Monoclinic TiMoTaC3 from first principles

This crystal was built from TiMoTaC3 (Imm2; itself made from TaC by substitution) by rearranging the Ti and Ta atoms into a pattern of space group C2/c.

We optimised the atoms and lattice with plane-wave r2SCAN in VASP, keeping the symmetry. For comparison we relaxed it with PBEsol (VASP).

Computing times, on virtual CPUs of a shared AMD EPYC server
Method | k-points | One run
r2SCAN (VASP) | 7×6×7 | 2.8 min on 4 CPUs
PBEsol (VASP) | 7×6×7 | 3 min on 2 CPUs
MS-PBEl (VASP) | 7×6×7 | 3.2 min on 4 CPUs
One run is the wall time to compute the 12-atom cell from scratch, at fixed geometry with those k-points, plus any analysis of its bands, orbitals and charges, which differs between methods.

The formation energy's elemental references include diamond-cubic C. Optical values are for the mean permittivity over polarisations, from direct transitions, broadened by 0.1 eV or more, and lack excitons, local fields and phonons. They have a k-mesh of their own (10×8×10), which can leave them a few per cent off. Free electrons have Gaussian fillings of 0.2 eV here, and an assumed damping of 0.1 eV. In tests on known metals, the reflectance of orange or red light was typically 5 points off, but up to 30 in coloured ones such as copper and gold. In tests on known crystals, the index and extinction at 193 nm were typically 0.1 off, and at times 0.6. The density of states is a broadened average over interpolated bands, and can be 20% or more from the value at the Fermi level itself.

data_TiMoTaC3
_symmetry_space_group_name_H-M 'C2/c'
_symmetry_Int_Tables_number 15
_cell_length_a 5.367
_cell_length_b 9.317
_cell_length_c 5.373
_cell_angle_alpha 90
_cell_angle_beta 109.52
_cell_angle_gamma 90
loop_
_atom_site_label
_atom_site_fract_x
_atom_site_fract_y
_atom_site_fract_z
C1 0.25 0.75 0
C2 0.2459 0.0805 0.0003
Ti1 0 0.0823 0.25
Ta1 0 0.4154 0.25
Mo1 0 0.248 0.75

Property | r2SCAN | PBEsol
Formation energy (eV/atom) | −0.623 | −0.570
Volume per atom (Å³) | 10.55 | 10.33
Reflectance at 589 nm (%) | 42.2 | 40.8
Refractive index at 589 nm | 2.53 | 2.76
Extinction coefficient at 193 nm | 2.33 | 2.39
Density of states within 0.4 eV of E_F (states/eV per atom) | 0.38 | 0.39

It has no band gap in r2SCAN, and the states at the Fermi level are mainly Mo d and Ti d.